Monoclinic Nb3VMoC5 from first principles

Nb3VMoC5 was derived from Ti3V2C5 (C2/m; itself made from TiC by substitution) by replacing 50% of the V by Mo in an ordered pattern, then replacing Ti by Nb.

Method
The geometry is from r2SCAN (our DFT code, 500 eV cutoff) under symmetry constraints. Values from the hybrid HSE06 (our DFT code) and PBEsol (our DFT code) follow a separate relaxation.

Computing times, on virtual CPUs of a shared AMD EPYC server
Method | k-points | One run
r2SCAN (our DFT code) | 8×8×8 | 2.3 min on 1 CPU
PBEsol (our DFT code) | 8×8×8 | 70 s on 1 CPU
MS0 (VASP) | 8×8×8 | not given
r2SCAN+SOC (our DFT code) | 8×8×8 | 2.7 min on 2 CPUs
HSE06 (our DFT code) | 8×8×8 | 79 s on 8 CPUs
One run is the wall time to compute the 10-atom cell from scratch, at fixed geometry with those k-points, plus any analysis of its bands, orbitals and charges, which differs between methods.

The formation energy's elemental references include diamond-cubic C. HSE06 tends to make a metal's bands too wide and its moments too large, so a GGA is often nearer to measurement. The density of states is a broadened average over interpolated bands, and can be 20% or more from the value at the Fermi level itself.

Structure
The crystal is monoclinic (Cm). Its primitive cell in JSON:
{"lattice_angstrom": [[4.9136, -2.1999, -0.0071], [4.9136, 2.1999, -0.0071], [-4.9206, 0.0, 4.9374]], "species": ["C", "C", "C", "C", "C", "Nb", "Nb", "Nb", "Mo", "V"], "fractional": [[0.1016, 0.1016, 0.9026], [0.6981, 0.6981, 0.29], [0.3058, 0.3058, 0.7032], [0.892, 0.892, 0.0942], [0.503, 0.503, 0.5081], [0.2019, 0.2019, 0.2963], [0.8001, 0.8001, 0.702], [0.003, 0.003, 0.5052], [0.3967, 0.3967, 0.0927], [0.5978, 0.5978, 0.9056]]}

Properties
Property | Method and value
Formation energy (eV/atom) | r2SCAN gives −0.489, HSE06 gives −0.461, PBEsol gives −0.445
Volume per atom (Å³) | r2SCAN gives 10.66, HSE06 gives 10.44, PBEsol gives 10.43
Density of states at E_F (states/eV per atom) | r2SCAN gives 0.45, HSE06 gives 0.32, PBEsol gives 0.46

It has no band gap in r2SCAN, and the states at the Fermi level are mainly Nb d and V d. It has none in HSE06 either.

Stability
At 0 K, the machine-learned potential PET-OMat-S finds it unstable, with imaginary vibration in a supercell of 80 atoms (down to 112i cm⁻¹).